Relaxed structures: TiTaGe2Si2

Films of TiTaGe2Si2 with (110) faces were cut to different thicknesses. Each has the bulk's composition, and bare surfaces. Indices refer to the conventional cell of the ordered crystal (F222). The in-plane lattice was held at the bulk's, and all atoms relaxed.

The (110) surface of TiTaGe2Si2 (F222), 4.2 Å film, relaxed in r2SCAN (VASP):
12
Lattice="4.9113 0 0 0 8.6703 0 0 0 16.493" pbc="T T F"
Ge 3.152 3.176 6.707
Ge 0.419 4.773 6.797
Si 1.23 1.194 7.269
Si 3.7 6.762 7.347
Ti 1.235 7.309 7.623
Ta 3.712 0.628 7.771
Ta 2.405 4.964 8.722
Ti 4.882 2.974 8.87
Si 2.417 2.427 9.146
Si 4.887 5.529 9.224
Ge 0.787 0.438 9.696
Ge 2.965 7.511 9.786

The (110) surface of TiTaGe2Si2 (F222), 6.3 Å film, relaxed in r2SCAN (VASP):
18
Lattice="4.9113 0 0 0 8.6703 0 0 0 18.6063" pbc="T T F"
Si 4.671 1.991 6.345
Ge 2.41 4.492 6.302
Ge 1.241 0.427 7.556
Ge 0.225 4.166 7.684
Si 2.755 2.306 7.806
Si 3.679 6.099 7.754
Ti 1.269 6.647 8.193
Ta 3.708 8.555 8.262
Ti 4.897 2.23 9.303
Ta 2.441 4.272 9.303
Ta 1.174 8.555 10.344
Ti 3.613 6.647 10.413
Si 2.127 2.306 10.801
Ge 4.657 4.166 10.922
Si 1.203 6.099 10.852
Ge 3.641 0.427 11.051
Si 0.211 1.991 12.262
Ge 2.472 4.492 12.304

The (110) surface of TiTaGe2Si2 (F222), 8.5 Å film, relaxed in r2SCAN (VASP):
24
Lattice="4.9113 0 0 0 8.6703 0 0 0 20.7196" pbc="T T F"
Ge 2.642 4.511 6.513
Si 0.292 1.923 6.696
Ta 3.67 0.016 7.272
Ti 1.229 6.533 7.261
Ge 0.08 4.225 7.727
Si 2.518 2.279 7.758
Si 3.727 6.42 8.404
Ge 1.232 0.065 8.451
Ti 0.014 2.194 9.39
Ta 2.469 4.33 9.363
Si 1.123 6.498 9.914
Ge 3.629 0.023 9.954
Si 2.524 2.163 10.806
Ge 0.018 4.358 10.766
Ti 3.633 6.53 11.33
Ta 1.178 8.665 11.357
Si 4.831 2.084 12.316
Ge 2.415 4.4 12.268
Si 1.129 6.615 12.961
Ge 3.567 8.56 12.992
Ta 4.889 4.351 13.447
Ti 2.418 2.197 13.459
Si 3.355 6.258 14.024
Ge 1.005 0.176 14.207
